Relaxed structures: NiGa2S4

One point defect at a time was put into a sheet of NiGa2S4: S vacancy (4-fold site); Ga vacancy; Ni vacancy. The perfect cell has 28 atoms. Its lattice was held, and the atoms relaxed.

A sheet of NiGa2S4, spin-polarized, relaxed in PBE (GPAW):
28
Lattice="7.3263 0 0 -3.6631 6.3447 0 0 0 21.897" pbc="T T F"
S 0 2.115 6.481
S 3.663 2.115 6.481
S -1.832 5.287 6.481
S 1.832 5.287 6.481
Ga 1.832 1.057 7.542
Ga 5.495 1.057 7.542
Ga 0 4.23 7.542
Ga 3.663 4.23 7.542
S 1.832 1.057 9.79
S 5.495 1.057 9.79
S 0 4.23 9.79
S 3.663 4.23 9.79
Ni 0 0 10.948
Ni 3.663 0 10.948
Ni -1.832 3.172 10.948
Ni 1.832 3.172 10.948
S 0 2.115 12.107
S 3.663 2.115 12.107
S -1.832 5.287 12.107
S 1.832 5.287 12.107
Ga 0 2.115 14.355
Ga 3.663 2.115 14.355
Ga -1.832 5.287 14.355
Ga 1.832 5.287 14.355
S 1.832 1.057 15.416
S 5.495 1.057 15.416
S 0 4.23 15.416
S 3.663 4.23 15.416

A neutral S vacancy (4-fold site) in a sheet of NiGa2S4, 28-atom cell, spin-polarized, relaxed in PBE (GPAW):
27
Lattice="7.3263 0 0 -3.6631 6.3447 0 0 0 21.897" pbc="T T F"
S 3.663 2.045 6.628
S 0 2.115 6.641
S -1.771 5.322 6.628
S 1.771 5.322 6.628
Ga 3.663 4.23 7.513
Ga 1.81 1.07 7.75
Ga 5.516 1.07 7.75
Ga 0 4.205 7.75
S 3.663 4.23 9.721
S 1.732 1.115 10.053
S 5.594 1.115 10.053
S 0 4.115 10.053
Ni 1.892 3.207 11
Ni 5.434 3.207 11
Ni 3.663 6.275 11
Ni 3.663 0 11.087
S 3.663 2.201 12.085
S -1.906 5.244 12.085
S 1.906 5.244 12.085
Ga 0 2.115 13.162
Ga 3.663 2.095 14.402
Ga -1.814 5.297 14.402
Ga 1.814 5.297 14.402
S 1.673 1.149 15.052
S 5.653 1.149 15.052
S 0 4.047 15.052
S 3.663 4.23 15.412

A neutral Ga vacancy in a sheet of NiGa2S4, 28-atom cell, spin-polarized, relaxed in PBE (GPAW):
27
Lattice="7.3263 0 0 -3.6631 6.3447 0 0 0 21.897" pbc="T T F"
S 0 2.115 6.519
S 3.663 2.117 6.527
S -1.833 5.286 6.527
S 1.833 5.286 6.527
Ga 1.829 1.059 7.585
Ga 5.497 1.059 7.585
Ga 0 4.227 7.585
Ga 3.663 4.23 7.6
S 1.83 1.058 9.861
S 5.496 1.058 9.861
S 0 4.228 9.861
S 3.663 4.23 9.871
Ni 3.663 0 11.011
Ni 0 0.054 10.985
Ni -1.785 3.146 10.985
Ni 1.785 3.146 10.985
S 0 2.115 12.141
S 3.663 2.133 12.092
S -1.847 5.278 12.092
S 1.847 5.278 12.092
Ga 3.663 2.026 14.495
Ga -1.755 5.332 14.495
Ga 1.755 5.332 14.495
S 1.656 1.159 15.044
S 5.67 1.159 15.044
S 0 4.027 15.044
S 3.663 4.23 15.33

A neutral Ni vacancy in a sheet of NiGa2S4, 28-atom cell, spin-polarized, relaxed in PBE (GPAW):
27
Lattice="7.3263 0 0 -3.6631 6.3447 0 0 0 21.897" pbc="T T F"
S 3.663 2.115 6.389
S 0 2.102 6.539
S -1.842 5.293 6.539
S 1.842 5.293 6.539
Ga 0 4.23 7.533
Ga 1.886 1.089 7.572
Ga 5.44 1.089 7.572
Ga 3.663 4.166 7.572
S 1.859 1.073 9.822
S 5.467 1.073 9.822
S 0 4.23 9.814
S 3.663 4.198 9.822
Ni 3.663 0 10.948
Ni -1.832 3.172 10.948
Ni 1.832 3.172 10.948
S 0 2.147 12.075
S 3.663 2.115 12.083
S -1.804 5.271 12.075
S 1.804 5.271 12.075
Ga 0 2.178 14.325
Ga -1.777 5.256 14.325
Ga 1.777 5.256 14.325
Ga 3.663 2.115 14.364
S 1.821 1.051 15.358
S 5.505 1.051 15.358
S 3.663 4.242 15.358
S 0 4.23 15.508
